Computed properties of Sr2HfZrO6 (P4/m)

Sr2HfZrO6 was built from Sr2HfTiO6 (P4/m; itself made from SrHfO3 by substitution) by replacing Ti by Zr.

How was it computed?
The geometry is from PBE (VASP, 520 eV cutoff) under symmetry constraints. Single-point runs followed with the hybrid r2SCANh (VASP). Values from the machine-learned potential MACE-MPA-0+D3(BJ) follow a separate relaxation.

Computing times, on virtual CPUs of a shared server
Method | k-points | One run
PBE (VASP) | 4×4×6 | 2.7 min on 1 CPU
r2SCANh (VASP) | 2×2×3 | 2.5 min on 4 CPUs
MACE-MPA-0+D3(BJ) | n/a | under 1 s on 1 CPU
One run is the wall time to compute the 10-atom cell from scratch, at fixed geometry with those k-points, plus any analysis of its bands, orbitals and charges, which differs between methods.

A machine-learned potential finds that this structure, once disturbed, distorts and gains at least 14 meV per atom. The r2SCANh k-mesh misses a band edge, which was reached by a step of 0.26 eV along the PBE bands.

Where are the atoms?
data_Sr2HfZrO6
_symmetry_space_group_name_H-M 'P4/m'
_symmetry_Int_Tables_number 83
_cell_length_a 5.802
_cell_length_b 5.802
_cell_length_c 4.187
_cell_angle_alpha 90
_cell_angle_beta 90
_cell_angle_gamma 90
loop_
_atom_site_label
_atom_site_fract_x
_atom_site_fract_y
_atom_site_fract_z
O1 0.1966 0.3008 0.5
O2 0 0 0
O3 0.5 0.5 0
Zr1 0.5 0.5 0.5
Sr1 0 0.5 0
Hf1 0 0 0.5

What does the calculation predict?
Method | Band gap (eV) | Formation energy (eV/atom) | Volume per atom (Å³) | Bulk modulus (GPa)
PBE | 3.44 | −3.349 | 14.10 | n/a
r2SCANh | 4.81 | n/a | n/a | n/a
MACE-MPA-0+D3(BJ) | n/a | −3.555 | 13.94 | 154

In PBE the gap is indirect; the valence edge is mainly O p; the conduction edge is mainly Zr d and Hf d.

What is known of its stability?
At 0 K, MACE-MPA-0+D3(BJ) finds it unstable, with imaginary vibration in a supercell of 80 atoms (down to 113i cm⁻¹).